Relaxed structures: AlAs

Films of AlAs with (10-10) faces were cut to different thicknesses. Each has the bulk's composition, and bare surfaces. The in-plane lattice was held at the bulk's, and all atoms relaxed.

The (10-10) surface of AlAs (P63mc), 3.4 Å film, relaxed in LDA (GPAW):
4
Lattice="3.9764 0 0 0 6.5364 0 0 0 14.1494" pbc="T T F"
As 1.988 4.22 6.215
Al 0 3.127 6.967
Al 1.988 6.395 7.182
As 0 0.952 7.935

The (10-10) surface of AlAs (P63mc), 6.9 Å film, relaxed in LDA (GPAW):
8
Lattice="3.9764 0 0 0 6.5364 0 0 0 17.5978" pbc="T T F"
As 1.988 4.044 6.255
Al 1.988 6.246 7.08
Al 0 3.457 7.545
As 0 0.947 7.663
As 0 4.215 9.935
Al 0 0.188 10.053
Al 1.988 2.978 10.518
As 1.988 0.776 11.343

The (10-10) surface of AlAs (P63mc), 10.3 Å film, relaxed in LDA (GPAW):
12
Lattice="3.9764 0 0 0 6.5364 0 0 0 21.0461" pbc="T T F"
As 1.988 3.999 6.258
Al 1.988 6.196 7.071
As 0 0.916 7.648
Al 0 3.424 7.557
As 0 4.158 9.912
Al 0 0.08 9.984
As 1.988 0.889 11.134
Al 1.988 3.348 11.062
As 1.988 4.184 13.398
Al 1.988 0.155 13.49
Al 0 2.928 13.975
As 0 0.731 14.788

The (10-10) surface of AlAs (P63mc), 13.8 Å film, relaxed in LDA (GPAW):
16
Lattice="3.9764 0 0 0 6.5364 0 0 0 24.4945" pbc="T T F"
As 1.988 3.977 6.262
Al 1.988 6.176 7.069
As 0 0.897 7.646
Al 0 3.408 7.565
As 0 4.131 9.921
Al 0 0.047 9.976
As 1.988 0.881 11.112
Al 1.988 3.334 11.08
Al 1.988 0.066 13.414
As 1.988 4.15 13.383
Al 0 3.315 14.519
As 0 0.863 14.573
As 0 4.165 16.848
Al 0 0.14 16.93
Al 1.988 2.908 17.426
As 1.988 0.709 18.233
